Relaxed structures: Sr2IrAuIn4

In Sr2IrAuIn4, a fraction x of the Sr atoms was replaced by Ca. Every composition used one cell of 16 atoms with 4 of these sites, and the atoms and the lattice relaxed.

Sr2IrAuIn4 (Pm), relaxed in r2SCAN:
{"group": "Pm", "cell": {"a": 4.506, "b": 7.953, "c": 6.02, "beta": 111.92}, "sites": [["Au", "1b", 0.8404, 0.5, 0.6808], ["In", "2c", 0.4099, 0.2957, 0.82], ["In", "2c", 0.7152, 0.1887, 0.4302], ["Ir", "1a", 0.2798, 0, 0.5599], ["Sr", "1a", 0.002, 0, 0.0041], ["Sr", "1b", 0.1238, 0.5, 0.2469]]}

Sr2IrAuIn4 (Pm), relaxed in PBEsol:
{"group": "Pm", "cell": {"a": 4.479, "b": 7.886, "c": 5.917, "beta": 112.17}, "sites": [["Au", "1b", 0.8416, 0.5, 0.6832], ["In", "2c", 0.4129, 0.2959, 0.8261], ["In", "2c", 0.7119, 0.1898, 0.4237], ["Ir", "1a", 0.2791, 0, 0.5586], ["Sr", "1a", 0.9995, 0, 0.9991], ["Sr", "1b", 0.1263, 0.5, 0.2518]]}

Sr2IrAuIn4 (Pm), relaxed in HSE06:
{"group": "Pm", "cell": {"a": 4.524, "b": 7.98, "c": 5.998, "beta": 112.07}, "sites": [["Au", "1b", 0.84, 0.5, 0.6799], ["In", "2c", 0.4091, 0.295, 0.8185], ["In", "2c", 0.7161, 0.1878, 0.4321], ["Ir", "1a", 0.2797, 0, 0.5597], ["Sr", "1a", 0.0025, 0, 0.0051], ["Sr", "1b", 0.1236, 0.5, 0.2463]]}

Sr3CaIr2Au2In8 (Cm), relaxed in PBEsol:
{"group": "Cm", "cell": {"a": 8.934, "b": 15.73, "c": 5.855, "beta": 112.53}, "sites": [["Au", "4b", 0.4213, 0.2476, 0.6848], ["Ca", "2a", 0.4976, 0.5, 0.9966], ["In", "4b", 0.2043, 0.1458, 0.8308], ["In", "4b", 0.2115, 0.3527, 0.8315], ["In", "4b", 0.3528, 0.0941, 0.4145], ["In", "4b", 0.3564, 0.4049, 0.4233], ["Ir", "2a", 0.1363, 0, 0.5502], ["Ir", "2a", 0.1421, 0.5, 0.5623], ["Sr", "2a", 0.0004, 0.5, 0.9949], ["Sr", "4b", 0.0635, 0.2495, 0.2552]]}

Sr3CaIr2Au2In8 (Cm), relaxed in HSE06:
{"group": "Cm", "cell": {"a": 9.035, "b": 15.915, "c": 5.926, "beta": 112.55}, "sites": [["Au", "4b", 0.4205, 0.248, 0.6818], ["Ca", "2a", 0.4989, 0.5, 0.0018], ["In", "4b", 0.2035, 0.1452, 0.8246], ["In", "4b", 0.209, 0.3533, 0.8241], ["In", "4b", 0.3545, 0.0932, 0.4219], ["In", "4b", 0.3584, 0.406, 0.431], ["Ir", "2a", 0.1366, 0, 0.5507], ["Ir", "2a", 0.1423, 0.5, 0.5635], ["Sr", "2a", 0.002, 0.5, 0.0008], ["Sr", "4b", 0.0622, 0.2492, 0.2504]]}

SrCaIrAuIn4 (P1), relaxed in PBEsol:
16
Lattice="0.0008 2.2295 -5.353 0.0023 -6.666 -5.3438 -7.829 -4.4464 0.0063" pbc="T T T"
In -6.331 -6.643 -8.491
Ir -7.795 -8.898 -7.749
Au -3.873 -2.248 -7.06
Au -3.951 -6.635 -6.971
In -5.514 -8.913 -6.222
In -2.281 -4.477 -6.245
In -5.527 -4.412 -6.242
Sr -7.827 -6.651 -5.385
Sr -3.919 -2.219 -3.971
Ca -3.906 -6.675 -3.949
In -1.479 -4.48 -3.159
In -6.329 -4.462 -3.107
In -1.512 0.036 -3.107
Ir -0.032 -2.204 -2.345
In -2.334 -2.181 -0.869
Ca -0.001 -0.012 -0.035

SrCaIrAuIn4 (P1), relaxed in HSE06:
16
Lattice="0.0013 2.2555 -5.4149 0.0035 -6.7368 -5.4026 -7.9156 -4.4942 0.0088" pbc="T T T"
In -6.412 -6.717 -8.552
Ir -7.883 -8.99 -7.831
Au -3.92 -2.27 -7.153
Au -3.988 -6.705 -7.059
In -5.581 -8.999 -6.319
In -5.591 -4.465 -6.348
In -2.3 -4.519 -6.345
Sr -7.911 -6.72 -5.416
Ca -3.945 -6.746 -4.012
Sr -3.966 -2.243 -4.038
In -1.482 -4.525 -3.156
In -6.415 -4.504 -3.1
In -1.513 0.035 -3.108
Ir -0.03 -2.229 -2.367
In -2.352 -2.207 -0.914
Ca -0.002 -0.012 -0.011

SrCa3Ir2Au2In8 (Cm), relaxed in PBEsol:
{"group": "Cm", "cell": {"a": 8.84, "b": 15.656, "c": 5.741, "beta": 112.72}, "sites": [["Au", "2a", 0.1657, 0, 0.6799], ["Au", "2a", 0.1775, 0.5, 0.6952], ["Ca", "2a", 0.3145, 0.5, 0.2614], ["Ca", "4b", 0.2477, 0.2499, 0.9906], ["In", "4b", 0.0995, 0.1553, 0.4107], ["In", "4b", 0.1063, 0.3455, 0.4126], ["In", "4b", 0.4583, 0.3948, 0.8357], ["In", "4b", 0.461, 0.1028, 0.8397], ["Ir", "4b", 0.3889, 0.2477, 0.5551], ["Sr", "2a", 0.3149, 0, 0.2589]]}

SrCa3Ir2Au2In8 (Cm), relaxed in HSE06:
{"group": "Cm", "cell": {"a": 8.945, "b": 15.828, "c": 5.801, "beta": 112.81}, "sites": [["Au", "2a", 0.323, 0.5, 0.3066], ["Au", "2a", 0.335, 0, 0.3221], ["Ca", "2a", 0.1864, 0.5, 0.7418], ["Ca", "4b", 0.2512, 0.2499, 0.0052], ["In", "4b", 0.0399, 0.1034, 0.1657], ["In", "4b", 0.0434, 0.3944, 0.1697], ["In", "4b", 0.3927, 0.3446, 0.582], ["In", "4b", 0.3985, 0.1562, 0.583], ["Ir", "4b", 0.1109, 0.2479, 0.4445], ["Sr", "2a", 0.1862, 0, 0.7446]]}

Ca2IrAuIn4 (Pm), relaxed in r2SCAN:
{"group": "Pm", "cell": {"a": 4.441, "b": 7.838, "c": 5.737, "beta": 112.69}, "sites": [["Au", "1b", 0.8451, 0.5, 0.6898], ["Ca", "1a", 0.9953, 0, 0.9906], ["Ca", "1b", 0.1313, 0.5, 0.2615], ["In", "2c", 0.4183, 0.2938, 0.8369], ["In", "2c", 0.7055, 0.1917, 0.4111], ["Ir", "1a", 0.2769, 0, 0.5543]]}

Ca2IrAuIn4 (Pm), relaxed in PBEsol:
{"group": "Pm", "cell": {"a": 4.396, "b": 7.8, "c": 5.685, "beta": 112.69}, "sites": [["Au", "1b", 0.8449, 0.5, 0.6894], ["Ca", "1a", 0.9944, 0, 0.9888], ["Ca", "1b", 0.1316, 0.5, 0.2625], ["In", "2c", 0.4196, 0.294, 0.8395], ["In", "2c", 0.7043, 0.1924, 0.4086], ["Ir", "1a", 0.2774, 0, 0.5552]]}
